Sr6N2OF3 (C2/m)

The starting structure is a calculated one from the Alexandria database (agm004623885).

PBEsol: plane-wave DFT (our DFT code), gave the structure
SevenNet-0: machine-learned potential, relaxed for itself

Computing times, on virtual CPUs of a shared AMD EPYC server
Method | k-points | One run
PBEsol (our DFT code) | 6×6×5 | 50 s on 1 CPU
MS1 (VASP) | 6×6×5 | not given
r2SCAN (GPAW) | 6×6×5 | not given
HSE06 (our DFT code) | 6×6×5 | 82 s on 6 CPUs
SevenNet-0 | n/a | under 1 s on 1 CPU
One run is the wall time to compute the 12-atom cell from scratch, at fixed geometry with those k-points, plus any analysis of its bands, orbitals and charges, which differs between methods.

The density of states is a broadened average over interpolated bands, and can be 20% or more from the value at the Fermi level itself.

The crystal is monoclinic (C2/m). Its primitive cell in extended XYZ format, in Å:
12
Lattice="3.2077 -5.5727 -0.1317 3.2077 5.5727 -0.1317 -1.8831 0 6.1775" pbc="T T T"
N 3.208 -1.855 -0.132
N 3.208 1.855 -0.132
O 0 0 0
F 2.266 0 2.957
F 2.266 -3.614 2.957
F 2.266 3.614 2.957
Sr 0.217 0 4.714
Sr 4.316 0 1.2
Sr 1.132 1.87 1.338
Sr 3.4 -1.87 4.576
Sr 3.4 1.87 4.576
Sr 1.132 -1.87 1.338

Property | PBEsol | SevenNet-0
Formation energy (eV/atom) | −2.177 | −2.194
Volume per atom (Å³) | 18.17 | 19.05
Bulk modulus (GPa) | 50 | 61
Density of states within 0.4 eV of E_F (states/eV per atom) | 0.25 | n/a
Shear modulus (GPa) | 34 | 30
Debye temperature from elasticity (K) | 336 | 320
Highest phonon at Γ (cm⁻¹) | 383 | 327

It has no band gap in PBEsol, and the states at the Fermi level are mainly Sr d. It has none in HSE06 either.

At 0 K, PBEsol finds no imaginary vibration at the zone centre.